Relaxed structures: Sc4SiTe3

Films of Sc4SiTe3 with (100) faces were cut to different thicknesses. Each has the bulk's composition, and bare surfaces. The in-plane lattice was held at the bulk's, and all atoms relaxed.

Sc4SiTe3 (I4/mmm), relaxed in PBEsol:
{"group": "I4/mmm", "cell": {"a": 5.693, "c": 11.538}, "sites": [["Sc", "4c", 0, 0.5, 0], ["Sc", "4e", 0, 0, 0.2267], ["Si", "2a", 0, 0, 0], ["Te", "2b", 0, 0, 0.5], ["Te", "4d", 0, 0.5, 0.25]]}

The (100) surface of Sc4SiTe3 (I4/mmm), 5.7 Å film, relaxed in r2SCAN:
16
Lattice="5.7655 0 0 0 11.7502 0 0 0 15.8466" pbc="T T F"
Te 2.883 0 6.086
Te 0 2.98 6.164
Te 0 8.77 6.164
Si 2.883 5.875 6.531
Sc 0 0 6.731
Sc 2.883 3.217 6.776
Sc 0 5.875 6.842
Sc 2.883 8.533 6.776
Sc 2.883 0 9.004
Sc 0 2.658 9.071
Sc 2.883 5.875 9.116
Sc 0 9.092 9.071
Si 0 0 9.315
Te 2.883 2.895 9.683
Te 2.883 8.855 9.683
Te 0 5.875 9.761

The (100) surface of Sc4SiTe3 (I4/mmm), 5.7 Å film, relaxed in PBEsol:
16
Lattice="5.6932 0 0 0 11.5379 0 0 0 15.8466" pbc="T T F"
Te 2.847 0 6.092
Te 0 2.923 6.157
Te 0 8.615 6.157
Si 2.847 5.769 6.526
Sc 0 0 6.751
Sc 2.847 3.118 6.801
Sc 2.847 8.42 6.801
Sc 0 5.769 6.856
Sc 2.847 0 8.99
Sc 0 2.651 9.046
Sc 0 8.887 9.046
Sc 2.847 5.769 9.096
Si 0 0 9.321
Te 2.847 2.846 9.69
Te 2.847 8.692 9.69
Te 0 5.769 9.755

The (100) surface of Sc4SiTe3 (I4/mmm), 8.5 Å film, relaxed in r2SCAN:
24
Lattice="5.7655 0 0 0 11.7502 0 0 0 18.6933" pbc="T T F"
Te 0 2.935 6.232
Te 0 8.816 6.232
Te 2.883 0 6.27
Si 2.883 5.875 6.512
Sc 2.883 3.242 6.573
Sc 0 5.875 6.572
Sc 2.883 8.508 6.573
Sc 0 0 6.792
Si 0 0 9.347
Sc 2.883 0 9.347
Sc 0 2.667 9.347
Te 2.883 2.927 9.347
Te 0 5.875 9.347
Sc 2.883 5.875 9.347
Te 2.883 8.823 9.347
Sc 0 9.084 9.347
Sc 0 0 11.902
Sc 2.883 3.242 12.12
Sc 0 5.875 12.122
Sc 2.883 8.508 12.12
Si 2.883 5.875 12.181
Te 2.883 0 12.423
Te 0 2.935 12.462
Te 0 8.816 12.462

The (100) surface of Sc4SiTe3 (I4/mmm), 8.5 Å film, relaxed in PBEsol:
24
Lattice="5.6932 0 0 0 11.5379 0 0 0 18.6933" pbc="T T F"
Te 2.847 0 6.299
Te 0 2.88 6.266
Te 0 8.658 6.266
Si 2.847 5.769 6.546
Sc 2.847 3.138 6.608
Sc 0 5.769 6.603
Sc 2.847 8.4 6.608
Sc 0 0 6.806
Si 0 0 9.347
Sc 2.847 0 9.347
Sc 0 2.659 9.347
Te 2.847 2.876 9.347
Te 0 5.769 9.347
Sc 2.847 5.769 9.347
Te 2.847 8.662 9.347
Sc 0 8.879 9.347
Sc 0 0 11.888
Sc 2.847 3.138 12.085
Sc 0 5.769 12.09
Si 2.847 5.769 12.147
Sc 2.847 8.4 12.085
Te 2.847 0 12.394
Te 0 2.88 12.427
Te 0 8.658 12.427

The (100) surface of Sc4SiTe3 (I4/mmm), 11.4 Å film, relaxed in r2SCAN:
32
Lattice="5.7655 0 0 0 11.7502 0 0 0 21.5399" pbc="T T F"
Te 2.883 0 6.19
Te 0 2.941 6.188
Te 0 8.809 6.188
Si 2.883 5.875 6.535
Sc 2.883 3.259 6.628
Sc 2.883 8.491 6.628
Sc 0 5.875 6.658
Sc 0 0 6.828
Sc 2.883 0 9.178
Sc 0 2.634 9.205
Sc 0 9.116 9.205
Si 0 0 9.404
Te 2.883 2.937 9.419
Te 0 5.875 9.444
Sc 2.883 5.875 9.382
Te 2.883 8.813 9.419
Te 2.883 0 12.096
Te 0 2.938 12.121
Si 2.883 5.875 12.136
Te 0 8.812 12.121
Sc 0 0 12.158
Sc 2.883 3.241 12.335
Sc 2.883 8.509 12.335
Sc 0 5.875 12.362
Sc 2.883 5.875 14.712
Sc 2.883 0 14.882
Sc 0 2.616 14.912
Sc 0 9.134 14.912
Si 0 0 15.005
Te 0 5.875 15.35
Te 2.883 2.934 15.352
Te 2.883 8.816 15.352

The (100) surface of Sc4SiTe3 (I4/mmm), 11.4 Å film, relaxed in PBEsol:
32
Lattice="5.6932 0 0 0 11.5379 0 0 0 21.5399" pbc="T T F"
Te 2.847 0 6.197
Te 0 2.89 6.204
Te 0 8.648 6.204
Si 2.847 5.769 6.597
Sc 2.847 3.142 6.708
Sc 0 5.769 6.728
Sc 2.847 8.396 6.708
Sc 0 0 6.848
Sc 2.847 0 9.153
Sc 0 2.634 9.169
Sc 0 8.904 9.169
Si 0 0 9.418
Sc 2.847 5.769 9.378
Te 2.847 2.883 9.48
Te 0 5.769 9.494
Te 2.847 8.655 9.48
Te 2.847 0 12.046
Te 0 2.886 12.06
Si 2.847 5.769 12.122
Te 0 8.652 12.06
Sc 0 0 12.162
Sc 2.847 3.135 12.371
Sc 0 5.769 12.387
Sc 2.847 8.403 12.371
Sc 2.847 5.769 14.692
Sc 2.847 0 14.812
Sc 0 2.627 14.832
Sc 0 8.911 14.832
Si 0 0 14.943
Te 2.847 2.879 15.336
Te 0 5.769 15.342
Te 2.847 8.659 15.336

The (100) surface of Sc4SiTe3 (I4/mmm), 14.2 Å film, relaxed in r2SCAN:
40
Lattice="5.7655 0 0 0 11.7502 0 0 0 24.3866" pbc="T T F"
Te 2.883 0 6.204
Te 0 2.934 6.164
Te 0 8.817 6.164
Si 2.883 5.875 6.499
Sc 2.883 3.249 6.555
Sc 0 5.875 6.555
Sc 2.883 8.501 6.555
Sc 0 0 6.819
Sc 2.883 0 9.219
Sc 0 2.643 9.199
Sc 0 9.107 9.199
Te 2.883 2.929 9.342
Te 0 5.875 9.339
Te 2.883 8.821 9.342
Si 0 0 9.404
Sc 2.883 5.875 9.376
Sc 0 0 12.193
Te 2.883 0 12.193
Te 0 2.938 12.193
Sc 2.883 3.248 12.193
Sc 0 5.875 12.193
Si 2.883 5.875 12.193
Sc 2.883 8.502 12.193
Te 0 8.812 12.193
Si 0 0 14.983
Te 2.883 2.929 15.044
Te 0 5.875 15.048
Sc 2.883 5.875 15.011
Te 2.883 8.821 15.044
Sc 2.883 0 15.167
Sc 0 2.643 15.188
Sc 0 9.107 15.188
Sc 0 0 17.568
Sc 2.883 3.249 17.831
Sc 0 5.875 17.831
Sc 2.883 8.501 17.831
Si 2.883 5.875 17.888
Te 2.883 0 18.183
Te 0 2.934 18.223
Te 0 8.817 18.223

The (100) surface of Sc4SiTe3 (I4/mmm), 14.2 Å film, relaxed in PBEsol:
40
Lattice="5.6932 0 0 0 11.5379 0 0 0 24.3866" pbc="T T F"
Te 0 2.88 6.206
Te 0 8.658 6.206
Te 2.847 0 6.251
Sc 2.847 3.137 6.627
Sc 0 5.769 6.62
Si 2.847 5.769 6.571
Sc 2.847 8.401 6.627
Sc 0 0 6.866
Sc 2.847 0 9.239
Sc 0 2.642 9.205
Sc 0 8.896 9.205
Si 0 0 9.44
Te 2.847 2.876 9.385
Te 0 5.769 9.375
Sc 2.847 5.769 9.391
Te 2.847 8.662 9.385
Sc 0 0 12.193
Te 2.847 0 12.193
Te 0 2.884 12.193
Sc 2.847 3.141 12.193
Sc 0 5.769 12.193
Si 2.847 5.769 12.193
Sc 2.847 8.397 12.193
Te 0 8.654 12.193
Si 0 0 14.947
Te 2.847 2.876 15.001
Te 0 5.769 15.011
Sc 2.847 5.769 14.996
Te 2.847 8.662 15.001
Sc 2.847 0 15.148
Sc 0 2.642 15.181
Sc 0 8.896 15.181
Sc 0 0 17.521
Sc 2.847 3.137 17.76
Sc 0 5.769 17.767
Si 2.847 5.769 17.816
Sc 2.847 8.401 17.76
Te 2.847 0 18.136
Te 0 2.88 18.181
Te 0 8.658 18.181
